Orthorhombic Sr2Na2AsPO8 from first principles

Sr2Na2AsPO8 was modelled from CaAgAsO4 (Cmcm) by replacing Ca by Sr, then replacing 50% of the As by P in an ordered pattern, then replacing Ag by Na.

We optimised the atoms and lattice with plane-wave r2SCAN in our DFT code, keeping the symmetry. We then ran the hybrid HSE06 (our DFT code) on the result. For comparison we relaxed it with PBEsol (our DFT code).

Computing times, on virtual CPUs of a shared AMD EPYC server
Method | k-points | One run
r2SCAN (our DFT code) | 5×5×4 | 73 s on 1 CPU
PBEsol (our DFT code) | 5×5×4 | 50 s on 1 CPU
M11-L (VASP) | 5×5×4 | not given
r2SCAN+D3(BJ) (our DFT code) | 5×5×4 | 58 s on 2 CPUs
HSE06 (our DFT code) | 3×3×2 | 48 s on 1 CPU
DD-RSH-CAM+SOC (our DFT code) | 3×3×2 | 6.7 min on 2 CPUs
HSE06+BSE (VASP) | 4×4×3 | not given
One run is the wall time to compute the 14-atom cell from scratch, at fixed geometry with those k-points, plus any analysis of its bands, orbitals and charges, which differs between methods. One run of DD-RSH-CAM+SOC (our DFT code) leaves out the run for its permittivity. The time of a method with +BSE in its name includes its semilocal bands and screening, but not the run whose gap it borrows.

The formation energy's elemental references include orthorhombic P.

The crystal is orthorhombic (Amm2). Its primitive cell in extended XYZ format, in Å:
14
Lattice="2.9615 -4.6715 0 2.9615 4.6715 0 0 0 7.3705" pbc="T T T"
O 2.962 -2.288 0.447
O 2.962 2.222 6.795
O 2.962 2.222 4.261
O 2.962 -2.288 3.238
O 4.218 0.424 5.528
O 1.598 -0.339 1.843
O 4.326 -0.339 1.843
O 1.705 0.424 5.528
Sr 2.962 4.646 3.73
Sr 2.962 4.646 7.326
P 2.962 1.357 5.528
As 2.962 -1.363 1.843
Na 2.962 -1.641 5.528
Na 2.962 1.661 1.843

At 0 K, r2SCAN finds a vibration that is very soft or unstable.

Property | r2SCAN | HSE06 | PBEsol
Band gap (eV) | 4.41 | 5.52 | 3.65
Formation energy (eV/atom) | −2.530 | n/a | −2.383
Volume per atom (Å³) | 14.57 | n/a | 14.50
Harmonic-mean electron mass (m_e) | 0.492 | n/a | 0.487
Harmonic-mean hole mass (m_e) | 3.17 | n/a | 3.01
Mean electronic permittivity | 2.63 | n/a | 2.81

In r2SCAN the gap is direct; the valence edge is mainly O p; the conduction edge is mainly Na s, Sr s and O s. The hybrid DD-RSH-CAM+SOC in our DFT code disagrees on the band gap, giving 8.20 eV. Excitons were added by the Bethe-Salpeter equation (HSE06+BSE, in VASP), on r2SCAN bands moved rigidly to the gap of HSE06. In tests, such excitons' binding energies lay 10 to 90% above those of published calculations. The ions are held still. In a polar crystal their screening weakens the real binding, at times severalfold if it is well under 1 eV. The equation's k-mesh and limited bands can put its refractive index 5% off, or 10% near the absorption edge. HSE06's gap is often 1 to 3 eV too narrow in a wide-gap crystal, and about 1 eV in a thin film, which puts the excitons too low by as much, and an index up to 15% too high. In HSE06+BSE, the lowest direct exciton's binding energy is 1.38 eV, the lowest bright exciton's energy is 4.41 eV and the mean refractive index at 589 nm is 1.71. The binding energy counts from the smallest direct gap, and that exciton is dark or weak.